Relaxed structures: TiWPt2Si4

In TiWPt2Si4, one Ti atom in 4 was replaced by V, Nb or Ta. All runs used one cell of 32 atoms, in which the atoms and the lattice relaxed.

TiWPt2Si4 (P4/mmm), relaxed in vdW-DF3-opt1 (Quantum ESPRESSO):
{"group": "P4/mmm", "cell": {"a": 4.156, "c": 6.515}, "sites": [["Pt", "1c", 0.5, 0.5, 0], ["Pt", "1d", 0.5, 0.5, 0.5], ["Si", "4i", 0, 0.5, 0.2418], ["Ti", "1b", 0, 0, 0.5], ["W", "1a", 0, 0, 0]]}

TiWPt2Si4 (P4/mmm), relaxed in r2SCAN+D3(BJ) (our DFT code):
{"group": "P4/mmm", "cell": {"a": 4.113, "c": 6.503}, "sites": [["Pt", "1c", 0.5, 0.5, 0], ["Pt", "1d", 0.5, 0.5, 0.5], ["Si", "4i", 0, 0.5, 0.2406], ["Ti", "1b", 0, 0, 0.5], ["W", "1a", 0, 0, 0]]}

TiWPt2Si4 (P4/mmm), relaxed in HSE06 (our DFT code):
{"group": "P4/mmm", "cell": {"a": 4.128, "c": 6.533}, "sites": [["Pt", "1c", 0.5, 0.5, 0], ["Pt", "1d", 0.5, 0.5, 0.5], ["Si", "4i", 0, 0.5, 0.2393], ["Ti", "1b", 0, 0, 0.5], ["W", "1a", 0, 0, 0]]}

TiWPt2Si4 (P4/mmm), relaxed in HISS (our DFT code):
{"group": "P4/mmm", "cell": {"a": 4.108, "c": 6.515}, "sites": [["Pt", "1c", 0.5, 0.5, 0], ["Pt", "1d", 0.5, 0.5, 0.5], ["Si", "4i", 0, 0.5, 0.2388], ["Ti", "1b", 0, 0, 0.5], ["W", "1a", 0, 0, 0]]}

V substituting for Ti in TiWPt2Si4 (P4/mmm), 1 in 4, spin-polarized, relaxed in r2SCAN (our DFT code):
{"group": "I4/mmm", "cell": {"a": 8.28, "c": 12.984}, "sites": [["Pt", "8f", 0.25, 0.25, 0.25], ["Pt", "8h", 0.2462, 0.2462, 0], ["Si", "16n", 0, 0.2488, 0.1269], ["Si", "16n", 0, 0.2489, 0.369], ["Ti", "2b", 0, 0, 0.5], ["Ti", "4c", 0, 0.5, 0], ["V", "2a", 0, 0, 0], ["W", "4d", 0, 0.5, 0.25], ["W", "4e", 0, 0, 0.2462]]}

V substituting for Ti in TiWPt2Si4 (P4/mmm), 1 in 4, spin-polarized, relaxed in PBEsol (our DFT code):
{"group": "I4/mmm", "cell": {"a": 8.285, "c": 12.83}, "sites": [["Pt", "8f", 0.25, 0.25, 0.25], ["Pt", "8h", 0.2487, 0.2487, 0], ["Si", "16n", 0, 0.2469, 0.1258], ["Si", "16n", 0, 0.2498, 0.3705], ["Ti", "2b", 0, 0, 0.5], ["Ti", "4c", 0, 0.5, 0], ["V", "2a", 0, 0, 0], ["W", "4d", 0, 0.5, 0.25], ["W", "4e", 0, 0, 0.2488]]}

V substituting for Ti in TiWPt2Si4 (P4/mmm), 1 in 4, spin-polarized, relaxed in r2SCAN+D3(BJ) (our DFT code):
{"group": "I4/mmm", "cell": {"a": 8.236, "c": 12.903}, "sites": [["Pt", "8f", 0.25, 0.25, 0.25], ["Pt", "8h", 0.2468, 0.2468, 0], ["Si", "16n", 0, 0.2484, 0.1268], ["Si", "16n", 0, 0.2491, 0.3696], ["Ti", "2b", 0, 0, 0.5], ["Ti", "4c", 0, 0.5, 0], ["V", "2a", 0, 0, 0], ["W", "4d", 0, 0.5, 0.25], ["W", "4e", 0, 0, 0.247]]}

V substituting for Ti in TiWPt2Si4 (P4/mmm), 1 in 4, spin-polarized, relaxed in HSE06 (our DFT code) (doubtful):
{"group": "I4/mmm", "cell": {"a": 8.271, "c": 12.987}, "sites": [["Pt", "8f", 0.25, 0.25, 0.25], ["Pt", "8h", 0.2443, 0.2443, 0], ["Si", "16n", 0, 0.2479, 0.3682], ["Si", "16n", 0, 0.2524, 0.127], ["Ti", "2b", 0, 0, 0.5], ["Ti", "4c", 0, 0.5, 0], ["V", "2a", 0, 0, 0], ["W", "4d", 0, 0.5, 0.25], ["W", "4e", 0, 0, 0.2413]]}

V substituting for Ti in TiWPt2Si4 (P4/mmm), 1 in 4, spin-polarized, relaxed in HISS (our DFT code) (doubtful):
{"group": "I4/mmm", "cell": {"a": 8.241, "c": 12.95}, "sites": [["Pt", "8f", 0.25, 0.25, 0.25], ["Pt", "8h", 0.2437, 0.2437, 0], ["Si", "16n", 0, 0.2483, 0.3681], ["Si", "16n", 0, 0.2534, 0.1277], ["Ti", "2b", 0, 0, 0.5], ["Ti", "4c", 0, 0.5, 0], ["V", "2a", 0, 0, 0], ["W", "4d", 0, 0.5, 0.25], ["W", "4e", 0, 0, 0.2408]]}

Nb substituting for Ti in TiWPt2Si4 (P4/mmm), 1 in 4, relaxed in r2SCAN (our DFT code):
{"group": "I4/mmm", "cell": {"a": 8.285, "c": 13.087}, "sites": [["Nb", "2a", 0, 0, 0], ["Pt", "8f", 0.25, 0.25, 0.25], ["Pt", "8h", 0.2448, 0.2448, 0.5], ["Si", "16n", 0, 0.2493, 0.3699], ["Si", "16n", 0, 0.2505, 0.1308], ["Ti", "2b", 0, 0, 0.5], ["Ti", "4c", 0, 0.5, 0], ["W", "4d", 0, 0.5, 0.25], ["W", "4e", 0, 0, 0.2502]]}

Nb substituting for Ti in TiWPt2Si4 (P4/mmm), 1 in 4, relaxed in PBEsol (our DFT code):
{"group": "I4/mmm", "cell": {"a": 8.288, "c": 12.959}, "sites": [["Nb", "2a", 0, 0, 0], ["Pt", "8f", 0.25, 0.25, 0.25], ["Pt", "8h", 0.2461, 0.2461, 0.5], ["Si", "16n", 0, 0.2498, 0.3711], ["Si", "16n", 0, 0.2506, 0.1297], ["Ti", "2b", 0, 0, 0.5], ["Ti", "4c", 0, 0.5, 0], ["W", "4d", 0, 0.5, 0.25], ["W", "4e", 0, 0, 0.2509]]}

Nb substituting for Ti in TiWPt2Si4 (P4/mmm), 1 in 4, relaxed in r2SCAN+D3(BJ) (our DFT code):
{"group": "I4/mmm", "cell": {"a": 8.244, "c": 13.009}, "sites": [["Nb", "2b", 0, 0, 0.5], ["Pt", "8f", 0.25, 0.25, 0.25], ["Pt", "8h", 0.245, 0.245, 0], ["Si", "16n", 0, 0.2494, 0.1298], ["Si", "16n", 0, 0.2507, 0.3696], ["Ti", "2a", 0, 0, 0], ["Ti", "4c", 0, 0.5, 0], ["W", "4d", 0, 0.5, 0.25], ["W", "4e", 0, 0, 0.2498]]}

Nb substituting for Ti in TiWPt2Si4 (P4/mmm), 1 in 4, relaxed in HSE06 (our DFT code):
{"group": "I4/mmm", "cell": {"a": 8.27, "c": 13.071}, "sites": [["Nb", "2a", 0, 0, 0], ["Pt", "8f", 0.25, 0.25, 0.25], ["Pt", "8h", 0.2449, 0.2449, 0.5], ["Si", "16n", 0, 0.249, 0.3695], ["Si", "16n", 0, 0.2504, 0.1311], ["Ti", "2b", 0, 0, 0.5], ["Ti", "4c", 0, 0.5, 0], ["W", "4d", 0, 0.5, 0.25], ["W", "4e", 0, 0, 0.2498]]}

Nb substituting for Ti in TiWPt2Si4 (P4/mmm), 1 in 4, relaxed in HISS (our DFT code):
{"group": "I4/mmm", "cell": {"a": 8.229, "c": 13.043}, "sites": [["Nb", "2a", 0, 0, 0], ["Pt", "8f", 0.25, 0.25, 0.25], ["Pt", "8h", 0.2446, 0.2446, 0.5], ["Si", "16n", 0, 0.2485, 0.3692], ["Si", "16n", 0, 0.2508, 0.1313], ["Ti", "2b", 0, 0, 0.5], ["Ti", "4c", 0, 0.5, 0], ["W", "4d", 0, 0.5, 0.25], ["W", "4e", 0, 0, 0.2492]]}

Ta substituting for Ti in TiWPt2Si4 (P4/mmm), 1 in 4, relaxed in r2SCAN (our DFT code):
{"group": "I4/mmm", "cell": {"a": 8.288, "c": 13.072}, "sites": [["Pt", "8f", 0.25, 0.25, 0.25], ["Pt", "8h", 0.2459, 0.2459, 0.5], ["Si", "16n", 0, 0.2495, 0.3703], ["Si", "16n", 0, 0.2505, 0.131], ["Ta", "2a", 0, 0, 0], ["Ti", "2b", 0, 0, 0.5], ["Ti", "4c", 0, 0.5, 0], ["W", "4d", 0, 0.5, 0.25], ["W", "4e", 0, 0, 0.2505]]}

Ta substituting for Ti in TiWPt2Si4 (P4/mmm), 1 in 4, relaxed in PBEsol (our DFT code):
{"group": "I4/mmm", "cell": {"a": 8.291, "c": 12.949}, "sites": [["Pt", "8f", 0.25, 0.25, 0.25], ["Pt", "8h", 0.2466, 0.2466, 0.5], ["Si", "16n", 0, 0.2498, 0.3714], ["Si", "16n", 0, 0.2508, 0.13], ["Ta", "2a", 0, 0, 0], ["Ti", "2b", 0, 0, 0.5], ["Ti", "4c", 0, 0.5, 0], ["W", "4d", 0, 0.5, 0.25], ["W", "4e", 0, 0, 0.2509]]}

Ta substituting for Ti in TiWPt2Si4 (P4/mmm), 1 in 4, relaxed in vdW-DF3-opt1 (Quantum ESPRESSO):
{"group": "I4/mmm", "cell": {"a": 8.331, "c": 13.016}, "sites": [["Pt", "8f", 0.25, 0.25, 0.25], ["Pt", "8h", 0.2463, 0.2463, 0], ["Si", "16n", 0, 0.2498, 0.1287], ["Si", "16n", 0, 0.2506, 0.3699], ["Ta", "2b", 0, 0, 0.5], ["Ti", "2a", 0, 0, 0], ["Ti", "4c", 0, 0.5, 0], ["W", "4d", 0, 0.5, 0.25], ["W", "4e", 0, 0, 0.2489]]}

Ta substituting for Ti in TiWPt2Si4 (P4/mmm), 1 in 4, relaxed in r2SCAN+D3(BJ) (our DFT code):
{"group": "I4/mmm", "cell": {"a": 8.246, "c": 12.997}, "sites": [["Pt", "8f", 0.25, 0.25, 0.25], ["Pt", "8h", 0.246, 0.246, 0.5], ["Si", "16n", 0, 0.2495, 0.3705], ["Si", "16n", 0, 0.2507, 0.1307], ["Ta", "2a", 0, 0, 0], ["Ti", "2b", 0, 0, 0.5], ["Ti", "4c", 0, 0.5, 0], ["W", "4d", 0, 0.5, 0.25], ["W", "4e", 0, 0, 0.2504]]}

Ta substituting for Ti in TiWPt2Si4 (P4/mmm), 1 in 4, relaxed in HSE06 (our DFT code):
{"group": "I4/mmm", "cell": {"a": 8.274, "c": 13.065}, "sites": [["Pt", "8f", 0.25, 0.25, 0.25], ["Pt", "8h", 0.2458, 0.2458, 0.5], ["Si", "16n", 0, 0.2493, 0.3698], ["Si", "16n", 0, 0.2507, 0.1315], ["Ta", "2a", 0, 0, 0], ["Ti", "2b", 0, 0, 0.5], ["Ti", "4c", 0, 0.5, 0], ["W", "4d", 0, 0.5, 0.25], ["W", "4e", 0, 0, 0.2502]]}

Ta substituting for Ti in TiWPt2Si4 (P4/mmm), 1 in 4, relaxed in HISS (our DFT code):
{"group": "I4/mmm", "cell": {"a": 8.231, "c": 13.041}, "sites": [["Pt", "8f", 0.25, 0.25, 0.25], ["Pt", "8h", 0.2456, 0.2456, 0.5], ["Si", "16n", 0, 0.249, 0.3695], ["Si", "16n", 0, 0.251, 0.1318], ["Ta", "2a", 0, 0, 0], ["Ti", "2b", 0, 0, 0.5], ["Ti", "4c", 0, 0.5, 0], ["W", "4d", 0, 0.5, 0.25], ["W", "4e", 0, 0, 0.2498]]}
